Relaxed structures: HoTlSe2

In HoTlSe2, every Tl atom was replaced by K, Ag, In or Cs. Each began in the structure of HoTlSe2, and the atoms and the lattice relaxed within its symmetry.

HoTlSe2 (R-3m), spin-polarized, relaxed in PBEsol (our DFT code):
{"group": "R-3m", "cell": {"a": 4.12, "c": 22.458}, "sites": [["Ho", "3b", 0, 0, 0.5], ["Se", "6c", 0, 0, 0.236], ["Tl", "3a", 0, 0, 0]]}

HoTlSe2 (R-3m), spin-polarized, relaxed in r2SCAN (VASP):
{"group": "R-3m", "cell": {"a": 4.157, "c": 23.158}, "sites": [["Ho", "3b", 0, 0, 0.5], ["Se", "6c", 0, 0, 0.2344], ["Tl", "3a", 0, 0, 0]]}

HoKSe2 (R-3m), spin-polarized, relaxed in r2SCAN (VASP):
{"group": "R-3m", "cell": {"a": 4.186, "c": 22.792}, "sites": [["Ho", "3b", 0, 0, 0.5], ["K", "3a", 0, 0, 0], ["Se", "6c", 0, 0, 0.2349]]}

HoInSe2 (R-3m), spin-polarized, relaxed in r2SCAN (VASP):
{"group": "R-3m", "cell": {"a": 4.127, "c": 22.96}, "sites": [["Ho", "3b", 0, 0, 0.5], ["In", "3a", 0, 0, 0], ["Se", "6c", 0, 0, 0.236]]}

HoCsSe2 (R-3m), spin-polarized, relaxed in r2SCAN (VASP):
{"group": "R-3m", "cell": {"a": 4.235, "c": 25.047}, "sites": [["Cs", "3a", 0, 0, 0], ["Ho", "3b", 0, 0, 0.5], ["Se", "6c", 0, 0, 0.2279]]}

HoKSe2 (R-3m), held on the lattice of HoTlSe2, spin-polarized, relaxed in PBEsol (our DFT code) (doubtful):
{"group": "R-3m", "cell": {"a": 4.12, "c": 22.459}, "sites": [["Ho", "3b", 0, 0, 0.5], ["K", "3a", 0, 0, 0], ["Se", "6c", 0, 0, 0.2354]]}
